Crystal record: GePtO4 (P2/m)

GePtO4 was built from SnPtO4 (P2/m) by replacing Sn by Ge.

Structure relaxed by PBEsol in the program Quantum ESPRESSO. Also run on that structure: the hybrid HSE06 (VASP) and the hybrid DD-r2SCANH (VASP).

Computing times, on virtual CPUs of a shared Intel Xeon server
Method | k-points | One run
PBEsol (Quantum ESPRESSO) | 8×11×8 | 2.7 min on 4 CPUs
r2SCAN (GPAW) | 8×11×8 | not given
r2SCAN-L (VASP) | 8×11×8 | not given
HSE06 (VASP) | 8×10×8 | not given
DD-r2SCANH (VASP) | 4×6×4 | not given
One run is the wall time to compute the 6-atom cell from scratch, at fixed geometry with those k-points, plus any analysis of its bands, orbitals and charges, which differs between methods. HSE06 (VASP) takes its exact exchange from every second k-point along each axis. One run of DD-r2SCANH (VASP) leaves out the run for its permittivity.

The HSE06 k-mesh misses a band edge, which was reached by a step of 0.18 eV along the PBEsol bands. The DD-r2SCANH k-mesh misses a band edge, which was reached by a step of 0.51 eV along the PBEsol bands. Spin-orbit coupling is left out of the properties listed below, though the crystal holds Pt. DD-r2SCANH is a dielectric-dependent global hybrid on r2SCAN, whose share of exact exchange is 1/ε∞. By the cell's electronic permittivity in PBEsol, 1/ε∞ is 10.0%. A review of the runs doubts the band gap from DD-r2SCANH (VASP), as the step to a band edge, which was taken from another method's bands, may not hold here.

The crystal is monoclinic (P2/m). Its primitive cell in extended XYZ format, in Å:
6
Lattice="4.4152 0 0.02 0 3.0347 0 -0.0072 0 4.5316" pbc="T T T"
O 1.298 0 1.517
O 3.11 0 3.035
O 0.998 1.517 3.739
O 3.41 1.517 0.812
Ge 2.204 1.517 2.276
Pt 0 0 0

Ge has 6 O at 1.90 to 1.92 Å; Pt has 6 O at 1.99 to 2.00 Å.

Band gap (eV): PBEsol gives 0.46, HSE06 gives 1.49, DD-r2SCANH gives 0.93
Formation energy (eV/atom): PBEsol gives −1.130
Volume per atom (Å³): PBEsol gives 10.12
Bulk modulus (GPa): PBEsol gives 229
Harmonic-mean electron mass (m_e): PBEsol gives 2.028
Harmonic-mean hole mass (m_e): PBEsol gives 1.59
Shear modulus (GPa): PBEsol gives 113
Debye temperature from elasticity (K): PBEsol gives 542
Highest TO phonon at Γ (cm⁻¹): PBEsol gives 786

In PBEsol the gap is indirect; the valence edge is mainly O p and Pt d; the conduction edge is mainly O p and Pt d.

At 0 K, PBEsol finds no imaginary vibration at the zone centre. The machine-learned potential MACE-MPA-0 relaxes the crystal into a higher symmetry, or very nearly so.